Relaxed structures: MoTaTe4

Biaxial strain was applied to MoTaTe4 in the (0001) plane. Positive strain is tensile. The atoms and the rest of the lattice relaxed, so that the only stress is the imposed one.

MoTaTe4 (P-6m2), -2% biaxial strain in the (0001) plane, relaxed in rev-vdW-DF2 (VASP):
{"group": "P-6m2", "cell": {"a": 3.534, "c": 14.066}, "sites": [["Mo", "1e", "2/3", "1/3", 0], ["Ta", "1d", "1/3", "2/3", 0.5], ["Te", "2h", "1/3", "2/3", 0.1291], ["Te", "2i", "2/3", "1/3", 0.3656]]}

MoTaTe4 (P-6m2), -1% biaxial strain in the (0001) plane, relaxed in rev-vdW-DF2 (VASP):
{"group": "P-6m2", "cell": {"a": 3.57, "c": 13.989}, "sites": [["Mo", "1e", "2/3", "1/3", 0], ["Ta", "1d", "1/3", "2/3", 0.5], ["Te", "2h", "1/3", "2/3", 0.1288], ["Te", "2i", "2/3", "1/3", 0.366]]}

MoTaTe4 (P-6m2), +1% biaxial strain in the (0001) plane, relaxed in rev-vdW-DF2 (VASP):
{"group": "P-6m2", "cell": {"a": 3.642, "c": 13.794}, "sites": [["Mo", "1e", "2/3", "1/3", 0], ["Ta", "1d", "1/3", "2/3", 0.5], ["Te", "2h", "1/3", "2/3", 0.1286], ["Te", "2i", "2/3", "1/3", 0.3663]]}

MoTaTe4 (P-6m2), +2% biaxial strain in the (0001) plane, relaxed in rev-vdW-DF2 (VASP):
{"group": "P-6m2", "cell": {"a": 3.678, "c": 13.711}, "sites": [["Mo", "1e", "2/3", "1/3", 0], ["Ta", "1d", "1/3", "2/3", 0.5], ["Te", "2h", "1/3", "2/3", 0.1285], ["Te", "2i", "2/3", "1/3", 0.3665]]}

MoTaTe4 (P-6m2), +2% biaxial strain in the (0001) plane, other dimensions held, relaxed in rev-vdW-DF2 (VASP):
{"group": "P-6m2", "cell": {"a": 3.678, "c": 13.894}, "sites": [["Mo", "1e", "2/3", "1/3", 0], ["Ta", "1d", "1/3", "2/3", 0.5], ["Te", "2h", "1/3", "2/3", 0.127], ["Te", "2i", "2/3", "1/3", 0.368]]}
